Crystal record: Ba2CaAl2As4 (C2/m)

The starting structure is a calculated one from the Alexandria database (agm004564530).

Method
The geometry is from r2SCAN (our DFT code, 500 eV cutoff) under symmetry constraints. Single-point runs followed with the hybrid HSE06 (our DFT code).

Computing times, on virtual CPUs of a shared AMD EPYC server
Method | k-points | One run
r2SCAN (our DFT code) | 6×4×6 | 99 s on 1 CPU
OFR2 (VASP) | 6×4×6 | not given
r2SCAN+D3(BJ)-ATM (our DFT code) | 6×4×6 | 37 s on 1 CPU
HSE06 (our DFT code) | 4×2×4 | 2.6 min on 1 CPU
sX-LDA (VASP) | 4×2×4 | not given
One run is the wall time to compute the 9-atom cell from scratch, at fixed geometry with those k-points, plus any analysis of its bands, orbitals and charges, which differs between methods.

For the thermal conductivity, force constants were fitted to randomly displaced supercells, with k-meshes of their own, for the phonons' Boltzmann equation with three-phonon, four-phonon and isotope scattering. The crystal is perfect, ordered and at its 0 K volume, and conduction and scattering by electrons are left out. With r2SCAN or PBEsol, half of about 90 measured crystals came within a fifth and nine in ten within a factor of 2, not counting the softest and most anharmonic, for which no value is given. Heat that tunnels between modes is added, by Wigner's formula. A random alloy can conduct several times less than an ordered one, and tens of times less if its masses differ widely. A learned potential lacks long-range dipole forces, and is typically 10 to 25% from DFT.

Structure
The crystal is monoclinic (C2/m). Its primitive cell in extended XYZ format, in Å:
9
Lattice="0 4.146 0 -2.6184 0 7.3571 8.0097 -2.073 -0.0239" pbc="T T T"
Al 5.215 0 0.158
Al 0.176 2.073 7.176
Ca 0 0 0
As 2.906 0 1.309
As 2.485 2.073 6.024
As 6.947 0 1.812
As -1.555 2.073 5.521
Ba 0.547 0 4.004
Ba 4.844 2.073 3.33

Properties
Band gap (eV): r2SCAN gives 0.62, HSE06 gives 0.88
Formation energy (eV/atom): r2SCAN gives −1.169
Volume per atom (Å³): r2SCAN gives 27.12
Mean lattice thermal conductivity at 300 K (W/(m K)): r2SCAN gives 2.64

In r2SCAN the valence edge is mainly As p. PBEsol in our DFT code disagrees on the band gap, giving 0.15 eV. Local-orbital PBEsol+D3 in the program GPAW disagrees on the band gap, giving 0.23 eV.

Stability
At 0 K, r2SCAN finds no imaginary vibration at the zone centre.